Relaxed structures: In2Ga2As3Sb

In In2Ga2As3Sb, one Ga atom in 8 (site 2 of 2) was replaced by Si, Fe or Hg. All runs used one cell of 32 atoms, in which the atoms and the lattice relaxed.

In2Ga2As3Sb (R3m), relaxed in PBEsol (GPAW):
{"group": "R3m", "cell": {"a": 4.233, "c": 41.73}, "sites": [["As", "3a", 0, 0, 0.0071], ["As", "3a", 0, 0, 0.4931], ["As", "3a", 0, 0, 0.7503], ["Ga", "3a", 0, 0, 0.4337], ["Ga", "3a", 0, 0, 0.691], ["In", "3a", 0, 0, 0.1815], ["In", "3a", 0, 0, 0.9446], ["Sb", "3a", 0, 0, 0.2487]]}

Si substituting for Ga (site 2 of 2) in In2Ga2As3Sb (R3m), 1 in 8, relaxed in PBEsol (GPAW) (doubtful):
{"group": "R3m", "cell": {"a": 8.484, "c": 41.646}, "sites": [["As", "3a", 0, 0, 0.2499], ["As", "3a", 0, 0, 0.5082], ["As", "3a", 0, 0, 0.9917], ["As", "9b", 0.1669, 0.3338, 0.8399], ["As", "9b", 0.1673, 0.3345, 0.3267], ["As", "9b", 0.1704, 0.3408, 0.5838], ["Ga", "3a", 0, 0, 0.1905], ["Ga", "9b", 0.0033, 0.5017, 0.9344], ["Ga", "9b", 0.1685, 0.337, 0.5239], ["In", "3a", 0, 0, 0.4448], ["In", "3a", 0, 0, 0.6825], ["In", "9b", 0.1673, 0.3347, 0.7771], ["In", "9b", 0.1674, 0.3349, 0.015], ["Sb", "3a", 0, 0, 0.7493], ["Sb", "9b", 0.1673, 0.3345, 0.0821], ["Si", "3a", 0, 0, 0.9343]]}

Fe substituting for Ga (site 2 of 2) in In2Ga2As3Sb (R3m), 1 in 8, spin-polarized, relaxed in PBEsol (GPAW) (doubtful):
{"group": "R3m", "cell": {"a": 8.399, "c": 41.895}, "sites": [["As", "3a", 0, 0, 0.2505], ["As", "3a", 0, 0, 0.5074], ["As", "3a", 0, 0, 0.99], ["As", "9b", 0.0001, 0.5001, 0.5074], ["As", "9b", 0.0005, 0.5002, 0.9925], ["As", "9b", 0.1731, 0.3461, 0.5843], ["Fe", "3a", 0, 0, 0.9338], ["Ga", "3a", 0, 0, 0.1918], ["Ga", "9b", 0.0001, 0.5001, 0.1922], ["Ga", "9b", 0.1691, 0.3382, 0.2665], ["In", "3a", 0, 0, 0.4453], ["In", "3a", 0, 0, 0.6811], ["In", "9b", 0, 0.5, 0.4453], ["In", "9b", 0.0034, 0.5017, 0.681], ["Sb", "3a", 0, 0, 0.7482], ["Sb", "9b", 0.0002, 0.5001, 0.7481]]}

Hg substituting for Ga (site 2 of 2) in In2Ga2As3Sb (R3m), 1 in 8, relaxed in PBEsol (GPAW):
{"group": "R3m", "cell": {"a": 8.455, "c": 42.134}, "sites": [["As", "3a", 0, 0, 0.2504], ["As", "3a", 0, 0, 0.5058], ["As", "3a", 0, 0, 0.995], ["As", "9b", 0.0008, 0.5004, 0.5074], ["As", "9b", 0.0014, 0.5007, 0.9927], ["As", "9b", 0.0098, 0.5049, 0.2495], ["Ga", "3a", 0, 0, 0.1918], ["Ga", "9b", 0.0044, 0.5022, 0.1915], ["Ga", "9b", 0.169, 0.338, 0.2667], ["Hg", "3a", 0, 0, 0.9327], ["In", "3a", 0, 0, 0.4448], ["In", "3a", 0, 0, 0.6806], ["In", "9b", 0.0008, 0.5004, 0.4455], ["In", "9b", 0.0011, 0.5005, 0.6817], ["Sb", "3a", 0, 0, 0.748], ["Sb", "9b", 0.0001, 0.5, 0.7486]]}
